Relaxed structures: ZnS

The amount of Sb in ZnS was varied, by putting it in place of one Zn atom (site 2 of 5) in cells of 40 and 10 atoms. In each cell the atoms and the lattice relaxed.

ZnS (R3m), relaxed in BEEF-vdW (VASP):
{"group": "R3m", "cell": {"a": 3.865, "c": 47.543}, "sites": [["S", "3a", 0, 0, 0.4166], ["S", "3a", 0, 0, 0.5501], ["S", "3a", 0, 0, 0.6835], ["S", "3a", 0, 0, 0.8167], ["S", "3a", 0, 0, 0.9501], ["Zn", "3a", 0, 0, 0], ["Zn", "3a", 0, 0, 0.4665], ["Zn", "3a", 0, 0, 0.6], ["Zn", "3a", 0, 0, 0.7333], ["Zn", "3a", 0, 0, 0.8666]]}

ZnS (R3m), relaxed in r2SCAN0 (our DFT code):
{"group": "R3m", "cell": {"a": 3.811, "c": 46.805}, "sites": [["S", "3a", 0, 0, 0.4166], ["S", "3a", 0, 0, 0.55], ["S", "3a", 0, 0, 0.6834], ["S", "3a", 0, 0, 0.8166], ["S", "3a", 0, 0, 0.95], ["Zn", "3a", 0, 0, 0.0001], ["Zn", "3a", 0, 0, 0.4666], ["Zn", "3a", 0, 0, 0.6], ["Zn", "3a", 0, 0, 0.7333], ["Zn", "3a", 0, 0, 0.8667]]}

Sb substituting for Zn (site 2 of 5) in ZnS (R3m), 5% Sb, spin-polarized, relaxed in r2SCAN (our DFT code):
{"group": "R3m", "cell": {"a": 7.64, "c": 47.658}, "sites": [["S", "3a", 0, 0, 0.0488], ["S", "3a", 0, 0, 0.1969], ["S", "3a", 0, 0, 0.315], ["S", "3a", 0, 0, 0.4495], ["S", "3a", 0, 0, 0.583], ["S", "9b", 0.0013, 0.5007, 0.3168], ["S", "9b", 0.0047, 0.5024, 0.0482], ["S", "9b", 0.0075, 0.5037, 0.585], ["S", "9b", 0.021, 0.5105, 0.4462], ["S", "9b", 0.1674, 0.3347, 0.5159], ["Sb", "3a", 0, 0, 0.1414], ["Zn", "3a", 0, 0, 0.2653], ["Zn", "3a", 0, 0, 0.3998], ["Zn", "3a", 0, 0, 0.5333], ["Zn", "3a", 0, 0, 0.9995], ["Zn", "9b", 0.0027, 0.5014, 0.2679], ["Zn", "9b", 0.0042, 0.5021, 0.9992], ["Zn", "9b", 0.0043, 0.5021, 0.3973], ["Zn", "9b", 0.0152, 0.5076, 0.5358], ["Zn", "9b", 0.1675, 0.335, 0.4658]]}

Sb substituting for Zn (site 2 of 5) in ZnS (R3m), 5% Sb, spin-polarized, relaxed in PBEsol (our DFT code):
{"group": "R3m", "cell": {"a": 7.591, "c": 47.326}, "sites": [["S", "3a", 0, 0, 0.0489], ["S", "3a", 0, 0, 0.197], ["S", "3a", 0, 0, 0.3148], ["S", "3a", 0, 0, 0.4495], ["S", "3a", 0, 0, 0.5831], ["S", "9b", 0.0013, 0.5006, 0.3168], ["S", "9b", 0.0049, 0.5025, 0.0482], ["S", "9b", 0.0075, 0.5038, 0.5849], ["S", "9b", 0.021, 0.5105, 0.4463], ["S", "9b", 0.1671, 0.3341, 0.5159], ["Sb", "3a", 0, 0, 0.1411], ["Zn", "3a", 0, 0, 0.265], ["Zn", "3a", 0, 0, 0.3998], ["Zn", "3a", 0, 0, 0.5334], ["Zn", "3a", 0, 0, 0.9995], ["Zn", "9b", 0.0026, 0.5013, 0.2679], ["Zn", "9b", 0.0045, 0.5023, 0.3973], ["Zn", "9b", 0.0045, 0.5023, 0.9991], ["Zn", "9b", 0.0156, 0.5078, 0.5357], ["Zn", "9b", 0.1671, 0.3341, 0.4659]]}

Sb substituting for Zn (site 2 of 5) in ZnS (R3m), 5% Sb, spin-polarized, relaxed in BEEF-vdW (VASP):
{"group": "R3m", "cell": {"a": 7.765, "c": 48.37}, "sites": [["S", "3a", 0, 0, 0.4169], ["S", "3a", 0, 0, 0.5505], ["S", "3a", 0, 0, 0.6847], ["S", "3a", 0, 0, 0.8046], ["S", "3a", 0, 0, 0.9511], ["S", "9b", 0.0013, 0.5007, 0.8173], ["S", "9b", 0.1672, 0.3345, 0.0166], ["S", "9b", 0.1687, 0.3374, 0.285], ["S", "9b", 0.1697, 0.3394, 0.7484], ["S", "9b", 0.1771, 0.3543, 0.8869], ["Sb", "3a", 0, 0, 0.8596], ["Zn", "3a", 0, 0, 0.0006], ["Zn", "3a", 0, 0, 0.4666], ["Zn", "3a", 0, 0, 0.6004], ["Zn", "3a", 0, 0, 0.7342], ["Zn", "9b", 0.0009, 0.5005, 0.8674], ["Zn", "9b", 0.168, 0.3361, 0.0655], ["Zn", "9b", 0.1683, 0.3365, 0.3341], ["Zn", "9b", 0.1685, 0.337, 0.9359], ["Zn", "9b", 0.1738, 0.3476, 0.7975]]}

Sb substituting for Zn (site 2 of 5) in ZnS (R3m), 5% Sb, spin-polarized, relaxed in r2SCAN0 (our DFT code):
{"group": "R3m", "cell": {"a": 7.643, "c": 47.677}, "sites": [["S", "3a", 0, 0, 0.0488], ["S", "3a", 0, 0, 0.1966], ["S", "3a", 0, 0, 0.315], ["S", "3a", 0, 0, 0.4495], ["S", "3a", 0, 0, 0.583], ["S", "9b", 0.0013, 0.5006, 0.3168], ["S", "9b", 0.0047, 0.5023, 0.0482], ["S", "9b", 0.0074, 0.5037, 0.585], ["S", "9b", 0.0201, 0.5101, 0.4462], ["S", "9b", 0.1674, 0.3348, 0.5159], ["Sb", "3a", 0, 0, 0.1413], ["Zn", "3a", 0, 0, 0.2653], ["Zn", "3a", 0, 0, 0.3998], ["Zn", "3a", 0, 0, 0.5333], ["Zn", "3a", 0, 0, 0.9995], ["Zn", "9b", 0.0027, 0.5014, 0.2679], ["Zn", "9b", 0.0041, 0.5021, 0.9992], ["Zn", "9b", 0.0043, 0.5022, 0.3972], ["Zn", "9b", 0.0146, 0.5073, 0.5359], ["Zn", "9b", 0.1675, 0.335, 0.4658]]}

Sb substituting for Zn (site 2 of 5) in ZnS (R3m), 5% Sb, spin-polarized, relaxed in HSE06 (our DFT code):
{"group": "R3m", "cell": {"a": 7.693, "c": 47.898}, "sites": [["S", "3a", 0, 0, 0.049], ["S", "3a", 0, 0, 0.1962], ["S", "3a", 0, 0, 0.3151], ["S", "3a", 0, 0, 0.4495], ["S", "3a", 0, 0, 0.5831], ["S", "9b", 0.001, 0.5005, 0.3168], ["S", "9b", 0.0045, 0.5022, 0.0483], ["S", "9b", 0.0069, 0.5034, 0.5849], ["S", "9b", 0.0205, 0.5102, 0.4464], ["S", "9b", 0.1673, 0.3346, 0.516], ["Sb", "3a", 0, 0, 0.1409], ["Zn", "3a", 0, 0, 0.2653], ["Zn", "3a", 0, 0, 0.3997], ["Zn", "3a", 0, 0, 0.5334], ["Zn", "3a", 0, 0, 0.9996], ["Zn", "9b", 0.0023, 0.5012, 0.2678], ["Zn", "9b", 0.0039, 0.5019, 0.9991], ["Zn", "9b", 0.0045, 0.5022, 0.3973], ["Zn", "9b", 0.0143, 0.5072, 0.5357], ["Zn", "9b", 0.1673, 0.3346, 0.4658]]}

Sb substituting for Zn (site 2 of 5) in ZnS (R3m), 20% Sb, relaxed in r2SCAN (our DFT code):
10
Lattice="3.7708 0 0 -1.8854 -3.2656 0 0 2.1771 -17.1302" pbc="T T T"
Zn 1.885 -1.089 -17.003
S 0 0 -16.217
Zn 0 0 -13.869
S 1.885 1.089 -13.088
Zn 1.885 1.089 -10.736
S 0 0 -9.931
Sb 0 0 -7.066
S 0 -2.177 -5.352
Zn 0 -2.177 -3.008
S 0 0 -2.225

Sb substituting for Zn (site 2 of 5) in ZnS (R3m), 20% Sb, relaxed in PBEsol (our DFT code):
10
Lattice="3.7438 0 0 -1.8719 -3.2422 0 0 2.1615 -17.0164" pbc="T T T"
Zn 1.872 -1.081 -16.895
S 0 0 -16.105
Zn 0 0 -13.777
S 1.872 1.081 -12.993
Zn 1.872 1.081 -10.66
S 0 0 -9.85
Sb 0 0 -7.031
S 0 -2.161 -5.321
Zn 0 -2.161 -2.998
S 0 0 -2.211

Sb substituting for Zn (site 2 of 5) in ZnS (R3m), 20% Sb, relaxed in BEEF-vdW (VASP):
10
Lattice="3.8322 0 0 -1.9161 -3.3188 0 0 2.2125 -17.3495" pbc="T T T"
Zn 1.916 -1.106 -17.224
S 0 0 -16.426
Zn 0 0 -14.042
S 1.916 1.106 -13.248
Zn 1.916 1.106 -10.857
S 0 0 -10.038
Sb 0 0 -7.157
S 0 -2.213 -5.442
Zn 0 -2.213 -3.058
S 0 0 -2.263
